Relaxed structures: Al2InGaO6

Biaxial strain was applied to Al2InGaO6 in the (0001) plane. Positive strain is tensile. The atoms and the rest of the lattice relaxed, so that the only stress is the imposed one.

Al2InGaO6 (P-3m1), -0.8% biaxial strain in the (0001) plane, relaxed in PBE (VASP):
{"group": "P-3m1", "cell": {"a": 3.167, "c": 12.034}, "sites": [["Al", "2d", "1/3", "2/3", 0.7425], ["Ga", "1b", 0, 0, 0.5], ["In", "1a", 0, 0, 0], ["O", "2c", 0, 0, 0.2573], ["O", "2d", "1/3", "2/3", 0.5819], ["O", "2d", "1/3", "2/3", 0.9028]]}

Al2InGaO6 (P-3m1), +0.8% biaxial strain in the (0001) plane, relaxed in PBE (VASP):
{"group": "P-3m1", "cell": {"a": 3.218, "c": 11.894}, "sites": [["Al", "2d", "1/3", "2/3", 0.7427], ["Ga", "1b", 0, 0, 0.5], ["In", "1a", 0, 0, 0], ["O", "2c", 0, 0, 0.2572], ["O", "2d", "1/3", "2/3", 0.5813], ["O", "2d", "1/3", "2/3", 0.9039]]}

Al2InGaO6 (P-3m1), +1.6% biaxial strain in the (0001) plane, relaxed in PBE (VASP):
{"group": "P-3m1", "cell": {"a": 3.243, "c": 11.823}, "sites": [["Al", "2d", "1/3", "2/3", 0.7428], ["Ga", "1b", 0, 0, 0.5], ["In", "1a", 0, 0, 0], ["O", "2c", 0, 0, 0.2571], ["O", "2d", "1/3", "2/3", 0.581], ["O", "2d", "1/3", "2/3", 0.9044]]}

Al2InGaO6 (P-3m1), +1.6% biaxial strain in the (0001) plane, other dimensions held, relaxed in PBE (VASP):
{"group": "P-3m1", "cell": {"a": 3.243, "c": 11.966}, "sites": [["Al", "2d", "1/3", "2/3", 0.7429], ["Ga", "1b", 0, 0, 0.5], ["In", "1a", 0, 0, 0], ["O", "2c", 0, 0, 0.257], ["O", "2d", "1/3", "2/3", 0.5813], ["O", "2d", "1/3", "2/3", 0.9042]]}
